Relaxed structures: LiLa2FeO6

In LiLa2FeO6, one Fe atom in 4 was replaced by Mn or Co. All runs used one cell of 40 atoms, in which the atoms and the lattice relaxed.

Mn substituting for Fe in LiLa2FeO6 (R-3), 1 in 4, spin-polarized, relaxed in r2SCAN (VASP):
{"group": "R-3", "cell": {"a": 10.919, "c": 13.067}, "sites": [["Fe", "9e", 0, 0.5, 0], ["La", "6c", 0, 0, 0.2478], ["La", "18f", 0.0025, 0.502, 0.251], ["Li", "3b", 0, 0, 0.5], ["Li", "9d", 0, 0.5, 0.5], ["Mn", "3a", 0, 0, 0], ["O", "18f", 0.0062, 0.279, 0.256], ["O", "18f", 0.0116, 0.7813, 0.2498], ["O", "18f", 0.0497, 0.892, 0.9185], ["O", "18f", 0.0664, 0.1753, 0.4141]]}

Mn substituting for Fe in LiLa2FeO6 (R-3), 1 in 4, spin-polarized, relaxed in PBEsol (Quantum ESPRESSO):
{"group": "R-3", "cell": {"a": 10.847, "c": 12.964}, "sites": [["Fe", "9e", 0, 0.5, 0], ["La", "6c", 0, 0, 0.2494], ["La", "18f", 0.001, 0.5014, 0.2506], ["Li", "3b", 0, 0, 0.5], ["Li", "9d", 0, 0.5, 0.5], ["Mn", "3a", 0, 0, 0], ["O", "18f", 0.0072, 0.2798, 0.2544], ["O", "18f", 0.0104, 0.7809, 0.2509], ["O", "18f", 0.0521, 0.8937, 0.9186], ["O", "18f", 0.0641, 0.1752, 0.4142]]}

Co substituting for Fe in LiLa2FeO6 (R-3), 1 in 4, spin-polarized, relaxed in r2SCAN (VASP):
{"group": "R-3", "cell": {"a": 10.889, "c": 13.08}, "sites": [["Co", "3a", 0, 0, 0], ["Fe", "9e", 0, 0.5, 0], ["La", "6c", 0, 0, 0.2515], ["La", "18f", 0.0025, 0.5014, 0.75], ["Li", "3b", 0, 0, 0.5], ["Li", "9d", 0, 0.5, 0.5], ["O", "18f", 0.0069, 0.7777, 0.2545], ["O", "18f", 0.0104, 0.2793, 0.2506], ["O", "18f", 0.0579, 0.8991, 0.9201], ["O", "18f", 0.0606, 0.1754, 0.4136]]}

Co substituting for Fe in LiLa2FeO6 (R-3), 1 in 4, spin-polarized, relaxed in PBEsol (Quantum ESPRESSO) (doubtful):
{"group": "R-3", "cell": {"a": 10.823, "c": 12.961}, "sites": [["Co", "3a", 0, 0, 0], ["Fe", "9e", 0, 0.5, 0], ["La", "6c", 0, 0, 0.2508], ["La", "18f", 0.0025, 0.5013, 0.7498], ["Li", "3b", 0, 0, 0.5], ["Li", "9d", 0, 0.5, 0.5], ["O", "18f", 0.0068, 0.7776, 0.2541], ["O", "18f", 0.0101, 0.2793, 0.2506], ["O", "18f", 0.058, 0.899, 0.9193], ["O", "18f", 0.0607, 0.1752, 0.4138]]}
